Relaxed structures: SrCa2YTe4

In SrCa2YTe4, every Ca atom was replaced by Zn, Cd or Ba. Each began in the structure of SrCa2YTe4, and the atoms and the lattice relaxed within its symmetry.

SrCa2YTe4 (P2/m), relaxed in PBEsol (our DFT code):
{"group": "P2/m", "cell": {"a": 7.693, "b": 4.432, "c": 7.738, "beta": 109.28}, "sites": [["Ca", "1e", 0.5, 0.5, 0], ["Ca", "1g", 0.5, 0, 0.5], ["Sr", "1a", 0, 0, 0], ["Te", "2m", 0.2493, 0, 0.7405], ["Te", "2n", 0.2558, 0.5, 0.2622], ["Y", "1f", 0, 0.5, 0.5]]}

SrCa2YTe4 (P2/m), relaxed in BEEF-vdW (VASP):
{"group": "P2/m", "cell": {"a": 7.889, "b": 4.539, "c": 7.926, "beta": 109.3}, "sites": [["Ca", "1e", 0.5, 0.5, 0], ["Ca", "1g", 0.5, 0, 0.5], ["Sr", "1a", 0, 0, 0], ["Te", "2m", 0.2479, 0, 0.7396], ["Te", "2n", 0.2548, 0.5, 0.2625], ["Y", "1f", 0, 0.5, 0.5]]}

SrCa2YTe4 (P2/m), relaxed in r2SCAN+SOC (our DFT code):
{"group": "P2/m", "cell": {"a": 7.811, "b": 4.498, "c": 7.85, "beta": 109.31}, "sites": [["Ca", "1e", 0.5, 0.5, 0], ["Ca", "1g", 0.5, 0, 0.5], ["Sr", "1a", 0, 0, 0], ["Te", "2m", 0.2491, 0, 0.7405], ["Te", "2n", 0.2556, 0.5, 0.2622], ["Y", "1f", 0, 0.5, 0.5]]}

SrCa2YTe4 (P2/m), relaxed in HSE06 (our DFT code):
{"group": "P2/m", "cell": {"a": 7.792, "b": 4.485, "c": 7.832, "beta": 109.24}, "sites": [["Ca", "1e", 0.5, 0.5, 0], ["Ca", "1g", 0.5, 0, 0.5], ["Sr", "1a", 0, 0, 0], ["Te", "2m", 0.2483, 0, 0.7398], ["Te", "2n", 0.2551, 0.5, 0.2623], ["Y", "1f", 0, 0.5, 0.5]]}

SrZn2YTe4 (P2/m), unstable to distortion according to a learned potential, relaxed in PBEsol (our DFT code):
{"group": "P2/m", "cell": {"a": 7.562, "b": 4.172, "c": 7.568, "beta": 109.3}, "sites": [["Sr", "1a", 0, 0, 0], ["Te", "2m", 0.2521, 0, 0.7269], ["Te", "2n", 0.2833, 0.5, 0.2791], ["Y", "1e", 0.5, 0.5, 0], ["Zn", "1f", 0, 0.5, 0.5], ["Zn", "1g", 0.5, 0, 0.5]]}

SrZn2YTe4 (P2/m), unstable to distortion according to a learned potential, relaxed in BEEF-vdW (VASP):
{"group": "P2/m", "cell": {"a": 7.772, "b": 4.314, "c": 8.068, "beta": 111.39}, "sites": [["Sr", "1a", 0, 0, 0], ["Te", "2m", 0.2569, 0, 0.7461], ["Te", "2n", 0.2728, 0.5, 0.2931], ["Y", "1f", 0, 0.5, 0.5], ["Zn", "1e", 0.5, 0.5, 0], ["Zn", "1g", 0.5, 0, 0.5]]}

SrZn2YTe4 (P2/m), unstable to distortion according to a learned potential, relaxed in r2SCAN+SOC (our DFT code):
{"group": "P2/m", "cell": {"a": 7.666, "b": 4.232, "c": 7.87, "beta": 110.88}, "sites": [["Sr", "1a", 0, 0, 0], ["Te", "2m", 0.2668, 0, 0.7506], ["Te", "2n", 0.2755, 0.5, 0.2902], ["Y", "1f", 0, 0.5, 0.5], ["Zn", "1e", 0.5, 0.5, 0], ["Zn", "1g", 0.5, 0, 0.5]]}

SrZn2YTe4 (P2/m), unstable to distortion according to a learned potential, relaxed in HSE06 (our DFT code):
{"group": "P2/m", "cell": {"a": 7.636, "b": 4.232, "c": 7.891, "beta": 110.75}, "sites": [["Sr", "1a", 0, 0, 0], ["Te", "2m", 0.2647, 0, 0.7481], ["Te", "2n", 0.2761, 0.5, 0.2905], ["Y", "1f", 0, 0.5, 0.5], ["Zn", "1e", 0.5, 0.5, 0], ["Zn", "1g", 0.5, 0, 0.5]]}

SrCd2YTe4 (P2/m), relaxed in PBEsol (our DFT code):
{"group": "P2/m", "cell": {"a": 7.71, "b": 4.323, "c": 7.76, "beta": 108.87}, "sites": [["Cd", "1e", 0.5, 0.5, 0], ["Cd", "1g", 0.5, 0, 0.5], ["Sr", "1a", 0, 0, 0], ["Te", "2m", 0.2546, 0, 0.7378], ["Te", "2n", 0.2643, 0.5, 0.2745], ["Y", "1f", 0, 0.5, 0.5]]}

SrCd2YTe4 (P2/m), relaxed in BEEF-vdW (VASP):
{"group": "P2/m", "cell": {"a": 7.87, "b": 4.494, "c": 8.123, "beta": 109.69}, "sites": [["Cd", "1e", 0.5, 0.5, 0], ["Cd", "1g", 0.5, 0, 0.5], ["Sr", "1a", 0, 0, 0], ["Te", "2m", 0.2431, 0, 0.7311], ["Te", "2n", 0.259, 0.5, 0.2783], ["Y", "1f", 0, 0.5, 0.5]]}

SrCd2YTe4 (P2/m), relaxed in r2SCAN+SOC (our DFT code):
{"group": "P2/m", "cell": {"a": 7.777, "b": 4.411, "c": 7.965, "beta": 109.49}, "sites": [["Cd", "1e", 0.5, 0.5, 0], ["Cd", "1g", 0.5, 0, 0.5], ["Sr", "1a", 0, 0, 0], ["Te", "2m", 0.2503, 0, 0.736], ["Te", "2n", 0.2621, 0.5, 0.2768], ["Y", "1f", 0, 0.5, 0.5]]}

SrCd2YTe4 (P2/m), relaxed in HSE06 (our DFT code):
{"group": "P2/m", "cell": {"a": 7.761, "b": 4.399, "c": 8.015, "beta": 109.88}, "sites": [["Cd", "1e", 0.5, 0.5, 0], ["Cd", "1g", 0.5, 0, 0.5], ["Sr", "1a", 0, 0, 0], ["Te", "2m", 0.2487, 0, 0.7356], ["Te", "2n", 0.2622, 0.5, 0.2798], ["Y", "1f", 0, 0.5, 0.5]]}

SrBa2YTe4 (P2/m), relaxed in PBEsol (our DFT code):
{"group": "P2/m", "cell": {"a": 8.057, "b": 4.626, "c": 8.158, "beta": 108.99}, "sites": [["Ba", "1f", 0, 0.5, 0.5], ["Ba", "1g", 0.5, 0, 0.5], ["Sr", "1a", 0, 0, 0], ["Te", "2m", 0.2702, 0, 0.7787], ["Te", "2n", 0.2547, 0.5, 0.2272], ["Y", "1e", 0.5, 0.5, 0]]}

SrBa2YTe4 (P2/m), relaxed in BEEF-vdW (VASP):
{"group": "P2/m", "cell": {"a": 8.255, "b": 4.741, "c": 8.347, "beta": 109.07}, "sites": [["Ba", "1f", 0, 0.5, 0.5], ["Ba", "1g", 0.5, 0, 0.5], ["Sr", "1a", 0, 0, 0], ["Te", "2m", 0.2708, 0, 0.7791], ["Te", "2n", 0.2552, 0.5, 0.2272], ["Y", "1e", 0.5, 0.5, 0]]}

SrBa2YTe4 (P2/m), relaxed in r2SCAN+SOC (our DFT code):
{"group": "P2/m", "cell": {"a": 8.19, "b": 4.705, "c": 8.291, "beta": 109.04}, "sites": [["Ba", "1f", 0, 0.5, 0.5], ["Ba", "1g", 0.5, 0, 0.5], ["Sr", "1a", 0, 0, 0], ["Te", "2m", 0.2704, 0, 0.7792], ["Te", "2n", 0.2546, 0.5, 0.2267], ["Y", "1e", 0.5, 0.5, 0]]}

SrBa2YTe4 (P2/m), relaxed in HSE06 (our DFT code):
{"group": "P2/m", "cell": {"a": 8.164, "b": 4.687, "c": 8.26, "beta": 108.98}, "sites": [["Ba", "1f", 0, 0.5, 0.5], ["Ba", "1g", 0.5, 0, 0.5], ["Sr", "1a", 0, 0, 0], ["Te", "2m", 0.271, 0, 0.7795], ["Te", "2n", 0.2552, 0.5, 0.2267], ["Y", "1e", 0.5, 0.5, 0]]}

SrBa2YTe4 (P2/m), held on the lattice of SrCa2YTe4, relaxed in r2SCAN (our DFT code):
{"group": "P2/m", "cell": {"a": 7.811, "b": 4.498, "c": 7.85, "beta": 109.31}, "sites": [["Ba", "1e", 0.5, 0.5, 0], ["Ba", "1g", 0.5, 0, 0.5], ["Sr", "1a", 0, 0, 0], ["Te", "2m", 0.2233, 0, 0.7327], ["Te", "2n", 0.2278, 0.5, 0.2522], ["Y", "1f", 0, 0.5, 0.5]]}

SrBa2YTe4 (P2/m), held on the lattice of SrCa2YTe4, relaxed in PBEsol (our DFT code):
{"group": "P2/m", "cell": {"a": 7.693, "b": 4.432, "c": 7.738, "beta": 109.28}, "sites": [["Ba", "1e", 0.5, 0.5, 0], ["Ba", "1g", 0.5, 0, 0.5], ["Sr", "1a", 0, 0, 0], ["Te", "2m", 0.2239, 0, 0.733], ["Te", "2n", 0.2282, 0.5, 0.2521], ["Y", "1f", 0, 0.5, 0.5]]}

SrBa2YTe4 (P2/m), held on the lattice of SrCa2YTe4, relaxed in BEEF-vdW (VASP):
{"group": "P2/m", "cell": {"a": 7.889, "b": 4.539, "c": 7.926, "beta": 109.3}, "sites": [["Ba", "1e", 0.5, 0.5, 0], ["Ba", "1g", 0.5, 0, 0.5], ["Sr", "1a", 0, 0, 0], ["Te", "2m", 0.2234, 0, 0.7322], ["Te", "2n", 0.2282, 0.5, 0.2528], ["Y", "1f", 0, 0.5, 0.5]]}

SrBa2YTe4 (P2/m), held on the lattice of SrCa2YTe4, relaxed in r2SCAN+SOC (our DFT code):
{"group": "P2/m", "cell": {"a": 7.811, "b": 4.498, "c": 7.85, "beta": 109.31}, "sites": [["Ba", "1e", 0.5, 0.5, 0], ["Ba", "1g", 0.5, 0, 0.5], ["Sr", "1a", 0, 0, 0], ["Te", "2m", 0.2234, 0, 0.7327], ["Te", "2n", 0.2278, 0.5, 0.2522], ["Y", "1f", 0, 0.5, 0.5]]}

SrBa2YTe4 (P2/m), held on the lattice of SrCa2YTe4, relaxed in HSE06 (our DFT code):
{"group": "P2/m", "cell": {"a": 7.792, "b": 4.486, "c": 7.832, "beta": 109.24}, "sites": [["Ba", "1e", 0.5, 0.5, 0], ["Ba", "1g", 0.5, 0, 0.5], ["Sr", "1a", 0, 0, 0], ["Te", "2m", 0.2234, 0, 0.7325], ["Te", "2n", 0.228, 0.5, 0.2525], ["Y", "1f", 0, 0.5, 0.5]]}
